Sr3FeWO7 (I4mm)

The starting structure is that of Sr3FeMoO7 (I4mm), with Mo replaced by W.

Method
We optimised the atoms and lattice with plane-wave PBE in Quantum ESPRESSO, keeping the symmetry. For comparison we relaxed it with the machine-learned potential SevenNet-l3i5.

Computing times, on virtual CPUs of a shared server
Method | k-points | One run
PBE (Quantum ESPRESSO) | 7×7×7 | 7.1 min on 16 CPUs
SevenNet-l3i5 | n/a | 1.2 s on 1 CPU
One run is the wall time to compute the 12-atom cell from scratch, at fixed geometry with those k-points, plus any analysis of its bands, orbitals and charges, which differs between methods.

A machine-learned potential finds that this structure, once disturbed, distorts and gains at least 7 meV per atom. The density of states is a broadened average over interpolated bands, and can be 20% or more from the value at the Fermi level itself. PBE often misses the gap of magnetic compounds like this one. The spins were started parallel, and another order may lie lower. The k-mesh alone can make changes of about 3% in the density of states, so its trend here is hardly resolved.

Structure
The crystal is tetragonal (I4mm). Its primitive cell in POSCAR format:
Sr3FeWO7
1.0
0 2.7722 -2.7722
0 2.7722 2.7722
10.7678 0 -2.7722
O Fe Sr W
7 1 3 1
Direct
0.7993 0.2007 0.4015
0.193 0.807 0.614
0.9034 0.5966 0.1932
0.4034 0.0966 0.1932
0.1028 0.3972 0.7943
0.6028 0.8972 0.7943
0.0124 0.9876 0.9751
0.8944 0.1056 0.2111
0.6908 0.3092 0.6183
0.3178 0.6822 0.3645
0.4803 0.5197 0.0394
0.0995 0.9005 0.8011

Properties
Property | Method and value
Formation energy (eV/atom) | PBE gives −2.378
Spin moment per atom (μB) | PBE gives 0.32
Volume per atom (Å³) | PBE gives 13.79, SevenNet-l3i5 gives 14.26
Bulk modulus (GPa) | SevenNet-l3i5 gives 112
Density of states within 0.4 eV of E_F (states/eV per atom) | PBE gives 0.31

It has no band gap in PBE, and the states at the Fermi level are mainly Fe d and W d.

Stability
At 0 K, SevenNet-l3i5 finds it unstable, with imaginary vibration in a supercell of 48 atoms (down to 99i cm⁻¹).